Relaxed structures: Pt3TeS2Se3

Biaxial strain was applied to a sheet of Pt3TeS2Se3 in its plane. Positive strain is tensile. Only the atoms relaxed in the strained cells.

A sheet of Pt3TeS2Se3, -2% biaxial strain in its plane, relaxed in PBEsol (VASP):
9
Lattice="-5.4105 3.1237 0 0 -6.2475 0 0 0 15.6374" pbc="T T F"
Se -5.362 -3.095 6.503
Se -1.852 -3.095 6.503
Se -3.607 -0.057 6.503
Pt -0.046 -4.139 7.858
Pt -1.758 -1.015 7.858
Pt -3.607 2.03 7.858
S 0 -2.082 9.054
S -1.803 1.041 9.054
Te -3.607 -2.082 9.393

A sheet of Pt3TeS2Se3, -1% biaxial strain in its plane, relaxed in PBEsol (VASP):
9
Lattice="-5.4657 3.1556 0 0 -6.3112 0 0 0 15.6374" pbc="T T F"
Se -5.415 -3.127 6.525
Se -1.872 -3.127 6.525
Se -3.644 -0.058 6.525
Pt -0.046 -4.181 7.857
Pt -1.775 -1.025 7.857
Pt -3.644 2.05 7.857
S 0 -2.104 9.034
S -1.822 1.052 9.034
Te -3.644 -2.104 9.367

A sheet of Pt3TeS2Se3, +1% biaxial strain in its plane, relaxed in PBEsol (VASP):
9
Lattice="-5.5761 3.2194 0 0 -6.4387 0 0 0 15.6374" pbc="T T F"
Se -5.524 -3.189 6.568
Se -1.911 -3.189 6.568
Se -3.717 -0.061 6.568
Pt -0.048 -4.265 7.857
Pt -1.811 -1.046 7.857
Pt -3.717 2.091 7.857
S 0 -2.146 8.995
S -1.859 1.073 8.995
Te -3.717 -2.146 9.317

A sheet of Pt3TeS2Se3, +2% biaxial strain in its plane, relaxed in PBEsol (VASP):
9
Lattice="-5.6313 3.2512 0 0 -6.5025 0 0 0 15.6374" pbc="T T F"
Se -5.578 -3.22 6.59
Se -1.93 -3.22 6.59
Se -3.754 -0.062 6.59
Pt -0.048 -4.307 7.856
Pt -1.829 -1.056 7.856
Pt -3.754 2.112 7.856
S 0 -2.167 8.976
S -1.877 1.084 8.976
Te -3.754 -2.167 9.294
